Orthorhombic Y2MnSbO7 from first principles

The starting structure is Materials Project mp-1216107.

VASP relaxed the atoms and the lattice in PBE+U, with PBE PAW potentials (O, Mn_pv, Y_sv, Sb), a 520 eV cutoff, Gaussian smearing of 0.05 eV, U = 3.9 eV on Mn d and 4×4×4 k-points along the computed cell's own vectors. r2SCAN was run once at that geometry, with no U, from the same starting spins. The spins are collinear and spin–orbit coupling is left out, so no moment has an orbital part. An atom's moment is the part within a sphere round it, so the atoms' moments needn't add up to the cell's. In a test, such moments on V to Ni lay typically 0.2 to 0.4 μB from measured ordered moments. In a test, a search of spin orders like the one below ended with antiparallel spins for three in four known antiferromagnets, and with parallel ones for seven in eight ferromagnets.

Computing times, on virtual CPUs of a shared server
Method | k-points | Work | Runs | Total CPU time
PBE+U (VASP) | 4×4×4 | 1 cell of 22 atoms, relaxed | 3 | 66 min
r2SCAN (VASP) | 4×4×4 | 1 cell of 22 atoms, fixed geometry | 1 | 43 min
A total includes any relaxation, mostly from another method's geometry, and further runs for band edges, spin states, other properties or references, whose cells and meshes can differ.

The PBE+U formation energy is against the pure elements, each relaxed by the same method but with no U on Mn. It includes the fitted corrections of Wang et al. (2021) that the Materials Project uses: −0.687 eV for each O and −1.668 eV for each Mn. In a test on known compounds, such values lay typically 0.05 eV per atom from measured enthalpies, and over 0.18 in one case of ten. It doesn't show whether the crystal is stable against other compounds.

Property | Method and value
Net spin moment of the 22-atom cell | PBE+U gives 8.00 μB, r2SCAN gives 8.00 μB
Formation energy | PBE+U gives −2.961 eV/atom
Volume | PBE+U gives 12.51 Å³ per atom

In PBE+U the state given has parallel spins, and a gap at the computed k-points. Its spins started with sizes of 5 μB on Mn. The crystal was first relaxed from a start with parallel spins, and one other pattern of signs was then tried at that geometry. The first state is the one given. The other had antiparallel spins that cancel, and lay 19 meV per atom of Mn above it. An order that wasn't tried may lie lower. The relaxation kept the symmetry of the atoms and their starting spins. Any distortions of under 0.02 Å were then averaged out.

The crystal is orthorhombic (Imma). Its 22-atom cell in fractional coordinates:
a, b, c = 7.307, 7.307, 7.307 Å; α, β, γ = 121.66°, 118.46°, 89.92°
O 0.3731 0.6231 0.75
O 0.6269 0.3769 0.25
O 0.3283 0.0783 0.25
O 0.9184 0.6684 0.25
O 0.3425 0.6659 0.2598
O 0.9061 0.0828 0.2402
O 0.3425 0.0828 0.6767
O 0.9061 0.6659 0.8233
O 0.6717 0.9217 0.75
O 0.0816 0.3316 0.75
O 0.6575 0.3341 0.7402
O 0.0939 0.9172 0.7598
O 0.6575 0.9172 0.3233
O 0.0939 0.3341 0.1767
Mn 0 0 0.5
Mn 0 0.5 0
Y 0.5 0.5 0.5
Y 0.5 0 0
Y 0.5 0.5 0
Y 0 0.5 0.5
Sb 0 0 0
Sb 0.5 0 0.5

Spin moments in μB, in the same order of atoms:
PBE+U: 0.00 0.00 0.00 −0.10 0.01 0.01 0.01 0.01 0.00 −0.10 0.01 0.01 0.01 0.01 3.91 3.91 0.01 0.01 0.02 0.02 0.01 0.01
r2SCAN: 0.00 0.00 0.01 −0.06 0.03 0.03 0.03 0.03 0.01 −0.06 0.03 0.03 0.03 0.03 3.79 3.79 0.01 0.01 0.02 0.02 0.02 0.02